Relaxed structures: ZrTi3O8

In ZrTi3O8, a fraction x of the Ti atoms was replaced by Hf. Every composition used one cell of 12 atoms with 3 of these sites, and the atoms and the lattice relaxed.

ZrTi3O8 (C2/m), relaxed in PBE (VASP):
{"group": "C2/m", "cell": {"a": 9.386, "b": 6.103, "c": 4.717, "beta": 90.54}, "sites": [["O", "4i", 0.1527, 0.5, 0.677], ["O", "4i", 0.1562, 0, 0.7], ["O", "8j", 0.1002, 0.2349, 0.1993], ["Ti", "2a", 0, 0, 0], ["Ti", "4f", 0.25, 0.25, 0.5], ["Zr", "2b", 0, 0.5, 0]]}

ZrHfTi2O8 (P-1), relaxed in PBE (VASP):
{"group": "P-1", "cell": {"a": 4.782, "b": 5.662, "c": 5.677, "alpha": 66.61, "beta": 89.9, "gamma": 89.89}, "sites": [["Hf", "1e", 0.5, 0.5, 0], ["O", "2i", 0.1838, 0.6641, 0.136], ["O", "2i", 0.2029, 0.1382, 0.6681], ["O", "2i", 0.2969, 0.1419, 0.1663], ["O", "2i", 0.3201, 0.6621, 0.6386], ["Ti", "1a", 0, 0, 0], ["Ti", "1f", 0.5, 0, 0.5], ["Zr", "1g", 0, 0.5, 0.5]]}

ZrHf2TiO8 (P-1), relaxed in PBE (VASP):
{"group": "P-1", "cell": {"a": 4.824, "b": 5.761, "c": 5.761, "alpha": 66.93, "beta": 89.87, "gamma": 89.88}, "sites": [["Hf", "1a", 0, 0, 0], ["Hf", "1f", 0.5, 0, 0.5], ["O", "2i", 0.1887, 0.1462, 0.6505], ["O", "2i", 0.2082, 0.6535, 0.1488], ["O", "2i", 0.3084, 0.1658, 0.1436], ["O", "2i", 0.3126, 0.6432, 0.6661], ["Ti", "1e", 0.5, 0.5, 0], ["Zr", "1g", 0, 0.5, 0.5]]}

ZrHf3O8 (C2/m), relaxed in PBE (VASP):
{"group": "C2/m", "cell": {"a": 9.738, "b": 6.47, "c": 4.871, "beta": 90.06}, "sites": [["Hf", "2a", 0, 0, 0], ["Hf", "4f", 0.25, 0.25, 0.5], ["O", "4i", 0.1528, 0.5, 0.6916], ["O", "4i", 0.1531, 0, 0.6957], ["O", "8j", 0.0978, 0.2477, 0.1952], ["Zr", "2b", 0, 0.5, 0]]}
